Mn2VGa3 (P4/mmm)

Mn2VGa3 was modelled from Mn2FeAl3 (P4/mmm) by replacing Al by Ga, then replacing Fe by V.

How was it computed?
r2SCAN: meta-GGA DFT (VASP), gave the structure
PBEsol: plane-wave DFT (VASP), relaxed for itself
PET-OMat-S: machine-learned potential, relaxed for itself

Computing times, on virtual CPUs of a shared AMD EPYC server
Method | k-points | One run
r2SCAN (VASP) | 11×11×2 | not given
PBEsol (VASP) | 11×11×2 | not given
PET-OMat-S | n/a | under 1 s on 1 CPU
PBEsol+DMFT (w2dynamics) | 14×14×4 | 9.2 min on 8 CPUs
One run is the wall time to compute the 12-atom cell from scratch, at fixed geometry with those k-points, plus any analysis of its bands, orbitals and charges, which differs between methods. DMFT's k-points and times are for primitive cells, which can have fewer atoms, and one run covers its bands and all the iterations of its loop.

r2SCAN tends to overstate a metal's moments. The formation energy's elemental references include antiferromagnetic fcc Mn. The density of states is a broadened average over interpolated bands, and can be 20% or more from the value at the Fermi level itself. Bulk Mn2VGa3 was computed with one antiparallel order, which can lower its symmetry. At its relaxed geometry under PBEsol, the parallel order ends within 15 meV per magnetic atom, so the true order is left open. That test may not hold for r2SCAN, which finds much larger moments.

Where are the atoms?
The crystal is tetragonal (P4/mmm). Its 12-atom cell in extended XYZ format, in Å:
12
Lattice="-2.6952 0 0 0 -2.6952 0 0 0 22.8344" pbc="T T T"
Ga -1.348 -1.348 5.709
Ga -1.348 -1.348 1.926
Ga -1.348 -1.348 9.492
Ga -1.348 -1.348 17.126
Ga -1.348 -1.348 13.343
Ga -1.348 -1.348 20.909
Mn 0 0 3.814
Mn 0 0 7.603
Mn 0 0 15.231
Mn 0 0 19.02
V 0 0 0
V 0 0 11.417

What does the calculation predict?
Formation energy (eV/atom): r2SCAN gives −0.236, PBEsol gives −0.177, PET-OMat-S gives −0.155
Volume per atom (Å³): r2SCAN gives 13.82, PBEsol gives 13.07, PET-OMat-S gives 13.63
Bulk modulus (GPa): PET-OMat-S gives 117
Density of states within 0.4 eV of E_F (states/eV per atom): r2SCAN gives 0.54, PBEsol gives 0.56

It has no band gap in r2SCAN, and the states at the Fermi level are mainly Mn d and V d. Dynamical mean-field theory (PBEsol+DMFT in w2dynamics; U = 6 eV and J = 0.76 eV on Mn d; U = 4.9 eV and J = 0.64 eV on V d) describes the paramagnet at 600 K. Such results depend on U and J. The paramagnet is a bad metal, in which d electrons of Mn scatter too strongly to form quasiparticles, so it has no mass enhancement. It has unscreened d moments of up to 2.9 μB.

What is known of its stability?
At 0 K, PET-OMat-S finds no imaginary vibration at the zone centre.